Crystal record: Cd2HgH6 (Immm)

This crystal was modelled from Cd2HgF6 (Immm; itself made from CdF2 by substitution) by replacing F by H.

Method
Quantum ESPRESSO relaxed the cell in LDA, with GBRV 1.5 ultrasoft LDA pseudopotentials, cutoffs of 45 Ry for the orbitals and 360 Ry for the density, and Gaussian smearing of 0.1 eV.

Computing times, on virtual CPUs of a shared server
Method | k-points | One run
LDA (Quantum ESPRESSO) | 10×10×10 | 2 min on 8 CPUs
One run is the wall time to compute the 9-atom cell from scratch, at fixed geometry with those k-points, plus any analysis of its bands, orbitals and charges, which differs between methods.

The cell's proportions changed by 56% as it relaxed. A machine-learned potential finds that this structure, once disturbed, distorts and gains at least 271 meV per atom. The density of states is a broadened average over interpolated bands, and can be 20% or more from the value at the Fermi level itself.

Structure
The crystal is orthorhombic (Immm). Its primitive cell in POSCAR format:
Cd2HgH6
1.0
0 0 -2.9925
0 -4.7608 0
-6.9976 2.3804 1.4963
H Cd Hg
6 2 1
Direct
0.1718 0.4047 0.3437
0.1718 0.939 0.3437
0.5 0.7352 0
0.5 0.2648 0
0.8282 0.061 0.6563
0.8282 0.5953 0.6563
0.6726 0.6726 0.3452
0.3274 0.3274 0.6548
0 0 0

Stability
In LDA it is unstable against its elements.

Properties
Formation energy (eV/atom): LDA gives 0.422
Volume per atom (Å³): LDA gives 11.08
Density of states at E_F (states/eV per atom): LDA gives 0.16

It has no band gap in LDA. The machine-learned potential SevenNet-l3i5 has no result, as it relaxes the crystal to another structure.